Crystal record: Ba2Cu2ZnO2S2 (I4/mmm)

Ba2Cu2ZnO2S2 was derived from Sr2Cu2ZnO2S2 (I4/mmm) by replacing Sr by Ba.

Structure relaxed by HSE06 in the program VASP. Relaxed separately: r2SCAN (VASP) and LDA+U (VASP; U = 5.2 eV on Cu d, U = 7.5 eV on Zn d).

Computing times, on virtual CPUs of a shared AMD EPYC server
Method | k-points | One run
HSE06 (VASP) | 4×4×4 | 17 min on 16 CPUs
r2SCAN (VASP) | 7×7×7 | 4.9 min on 4 CPUs
LDA+U (VASP) | 7×7×7 | 3.9 min on 1 CPU
HLE17 (VASP) | 7×7×7 | 16 min on 2 CPUs
r2SCAN0 (VASP) | 4×4×4 | 12 min on 16 CPUs
One run is the wall time to compute the 9-atom cell from scratch, at fixed geometry with those k-points, plus any analysis of its bands, orbitals and charges, which differs between methods. Semilocal runs correct the energies, forces and stresses of HSE06 (VASP) for a coarse k-mesh, and a single run's time leaves them out.

A machine-learned potential finds that this structure, once disturbed, distorts and gains at least 5 meV per atom. The formation energy's elemental references include the S8 molecule. The HSE06 k-mesh is coarse, which can put its gap about 0.05 eV off.

Band gap (eV): HSE06 gives 2.00, r2SCAN gives 1.08, LDA+U gives 1.38
Formation energy (eV/atom): HSE06 gives −1.569, r2SCAN gives −1.641
Volume per atom (Å³): HSE06 gives 17.39, r2SCAN gives 17.35, LDA+U gives 15.91
Harmonic-mean electron mass (m_e): r2SCAN gives 0.218

In HSE06 the gap is direct; the valence edge is mainly Cu d and S p. r2SCAN0 typically makes a semiconductor's gap 0.7 eV too wide. The hybrid r2SCAN0 in the program VASP disagrees on the band gap, giving 3.00 eV. mBJ in the program VASP has no result, as it failed a test of convergence.

At 0 K, PBEsol in the program VASP finds no imaginary vibration at the zone centre, though the machine-learned potential MACE-MPA-0 finds it unstable, with imaginary vibration in a supercell of 36 atoms (down to 151i cm⁻¹).

data_Ba2Cu2ZnO2S2
_symmetry_space_group_name_H-M 'I4/mmm'
_symmetry_Int_Tables_number 139
_cell_length_a 4.094
_cell_length_b 4.094
_cell_length_c 18.677
_cell_angle_alpha 90
_cell_angle_beta 90
_cell_angle_gamma 90
loop_
_atom_site_label
_atom_site_fract_x
_atom_site_fract_y
_atom_site_fract_z
O1 0 0.5 0
S1 0 0 0.179
Cu1 0 0.5 0.25
Zn1 0 0 0
Ba1 0 0 0.4046